CsSrBi (P4/nmm)

The starting structure is a calculated one from the Open Quantum Materials Database.

Method
The geometry is from HSE06 (VASP, 450 eV cutoff) under symmetry constraints. Single-point runs followed with mBJ (VASP). Values from r2SCAN (VASP) and the machine-learned potential PET-OMat-S follow a separate relaxation.

Computing times, on virtual CPUs of a shared Intel Xeon server
Method | k-points | One run
HSE06 (VASP) | 3×3×2 | 5.2 min on 4 CPUs
r2SCAN (VASP) | 5×5×3 | 2.4 min on 1 CPU
mBJ (VASP) | 5×5×3 | 2.9 min on 1 CPU
HSEsol (VASP) | 3×3×2 | 2.4 min on 6 CPUs
HSE06+BSE (VASP) | 5×5×3 | 16 min on 16 CPUs
PET-OMat-S | n/a | under 1 s on 1 CPU
One run is the wall time to compute the 6-atom cell from scratch, at fixed geometry with those k-points, plus any analysis of its bands, orbitals and charges, which differs between methods. Semilocal runs correct the energies, forces and stresses of HSE06 (VASP) and HSEsol (VASP) for a coarse k-mesh, and a single run's time leaves them out. The time of a method with +BSE in its name includes its semilocal bands and screening, but not the run whose gap it borrows.

Spin-orbit coupling is left out of the properties listed below, though the crystal holds Bi. Optical values are for the mean permittivity over polarisations, from direct transitions, broadened by 0.1 eV or more, and lack excitons, local fields and phonons. They have a k-mesh of their own (10×10×6), which can leave them a few per cent off. For HSE06 they come from its own bands, often on a coarser mesh. The onset of absorption is not the band gap. In tests on known crystals, it was typically 23% too low in PBEsol and 8% too low in r2SCAN, but 9% too high with the hybrid HSE06. In tests on transparent crystals, the index at 589 nm was typically 11% too high in PBEsol and 6% too high in r2SCAN, and 3 or 4% off with the hybrid HSE06. In tests on known crystals, the index and extinction at 193 nm were typically 0.1 off, and at times 0.6. A method whose gap is too narrow can find absorption in a crystal that is really transparent at that wavelength. The HSE06 k-mesh is coarse, which can put its gap about 0.05 eV off.

Properties
Property | Method and value
Band gap (eV) | HSE06 gives 1.32, r2SCAN gives 1.24, mBJ gives 1.64
Formation energy (eV/atom) | HSE06 gives −0.828, r2SCAN gives −0.913, PET-OMat-S gives −0.702
Volume per atom (Å³) | HSE06 gives 50.71, r2SCAN gives 50.61, PET-OMat-S gives 51.58
Onset of strong absorption (10 per μm), in eV | HSE06 gives 2.30, r2SCAN gives 2.10, mBJ gives 2.33
Reflectance at 589 nm (%) | HSE06 gives 26.7, r2SCAN gives 30.2, mBJ gives 27.9
Refractive index at 589 nm | HSE06 gives 3.12, r2SCAN gives 3.36, mBJ gives 3.22
Extinction coefficient at 193 nm | HSE06 gives 1.08, r2SCAN gives 0.95, mBJ gives 1.05
Bulk modulus (GPa) | PET-OMat-S gives 13

In HSE06 the conduction edge is mainly Bi s and Cs s. Local-orbital PBEsol+D3(BJ) in the program SIESTA disagrees on the volume per atom, giving 44.86 Å³. LDA in the program GPAW disagrees on the volume per atom, giving 45.90 Å³.

Stability
At 0 K, PBEsol in the program VASP finds no imaginary vibration at the zone centre.

Structure
Tetragonal, P4/nmm (No. 129, origin choice 1), with a = 5.798 Å, c = 9.051 Å
Sr 2a (0, 0, 0)
Cs 2c (1/2, 0, 0.368)
Bi 2c (0, 1/2, 0.197)